Relaxed structures: Ga2NAs

In Ga2NAs, one N atom in 7 was replaced by C, O or S. All runs used one cell of 28 atoms, in which the atoms and the lattice relaxed.

C substituting for N in Ga2NAs (R3m), 1 in 7, relaxed in r2SCAN (VASP):
{"group": "R3", "cell": {"a": 9.434, "c": 18.177}, "sites": [["As", "3a", 0, 0, 0.9794], ["As", "9b", 0.0481, 0.2404, 0.6465], ["As", "9b", 0.1421, 0.714, 0.9784], ["C", "3a", 0, 0, 0.4809], ["Ga", "3a", 0, 0, 0.3727], ["Ga", "3a", 0, 0, 0.844], ["Ga", "9b", 0.0471, 0.2331, 0.5104], ["Ga", "9b", 0.0487, 0.2385, 0.0413], ["Ga", "9b", 0.1435, 0.7143, 0.3739], ["Ga", "9b", 0.1436, 0.7153, 0.8442], ["N", "9b", 0.0471, 0.2357, 0.1484], ["N", "9b", 0.1434, 0.712, 0.4812]]}

S substituting for N in Ga2NAs (R3m), 1 in 7, relaxed in r2SCAN (VASP):
{"group": "R3", "cell": {"a": 9.764, "c": 17.922}, "sites": [["As", "3a", 0, 0, 0.1614], ["As", "9b", 0.0508, 0.8037, 0.8285], ["As", "9b", 0.1419, 0.4257, 0.1609], ["Ga", "3a", 0, 0, 0.2997], ["Ga", "3a", 0, 0, 0.7882], ["Ga", "9b", 0.043, 0.8067, 0.9647], ["Ga", "9b", 0.0499, 0.8127, 0.4388], ["Ga", "9b", 0.1061, 0.3831, 0.2948], ["Ga", "9b", 0.143, 0.4328, 0.7696], ["N", "9b", 0.052, 0.8236, 0.3295], ["N", "9b", 0.1404, 0.4371, 0.6602], ["S", "3a", 0, 0, 0.6596]]}
